Computed properties of Na4SiGeS5O (Cm)

Na4SiGeS5O was derived from Li2SiO3 (Cmc21) by replacing Li by Na, then replacing 50% of the Si by Ge in an ordered pattern, then replacing 83.3% of the O by S in an ordered pattern.

How was it computed?
PBE: plane-wave DFT, gave the structure
PBEsol0: hybrid DFT, at the PBE geometry
SevenNet-l3i5: machine-learned potential, relaxed for itself

Computing times, on virtual CPUs of a shared Intel Xeon (Granite Rapids) server
Method | k-points | One run
PBE | 5×5×5 | 4.5 min on 1 CPU
r2SCAN | 5×5×5 | 2.8 min on 1 CPU
PBEsol0 | 3×3×3 | 13 min on 1 CPU
SevenNet-l3i5 | n/a | under 1 s on 1 CPU
One run is the wall time to compute the 12-atom cell from scratch, at fixed geometry with those k-points, plus any analysis of its bands, orbitals and charges, which differs between methods.

The PBEsol0 k-mesh misses a band edge, which was reached by a step of 0.13 eV along the PBE bands. The formation energy's elemental references include the S8 molecule.

Where are the atoms?
Monoclinic, Cm (No. 8), with a = 7.393 Å, b = 13.286 Å, c = 5.693 Å, β = 93.7°
Na 4b (0.165, 0.3324, 0.546), 4b (0.324, 0.1454, 0.039)
S 2a (0.889, 0, 0.605), 4b (0.221, 0.3573, 0.061), 4b (0.292, 0.1333, 0.539)
O 2a (0.095, 0, 0.157)
Ge 2a (0.862, 0, 0.007)
Si 2a (0.151, 0, 0.451)

What is known of its stability?
At 0 K, SevenNet-l3i5 finds no imaginary vibration in a supercell of 24 atoms. Its PBE energy of mixing from Na4SiGeO6 and Na4SiGeS6 in the Cm structure is −9 meV/atom.

What does the calculation predict?
Property | Method and value
Band gap (eV) | PBE gives 2.18, PBEsol0 gives 3.95
Formation energy (eV/atom) | PBE gives −1.123, SevenNet-l3i5 gives −1.126
Volume per atom (Å³) | PBE gives 23.25, SevenNet-l3i5 gives 23.37
Bulk modulus (GPa) | SevenNet-l3i5 gives 27
Harmonic-mean electron mass (m_e) | PBE gives 0.524
Harmonic-mean hole mass (m_e) | PBE gives 1.31

In PBE the gap is indirect; the valence edge is mainly S p.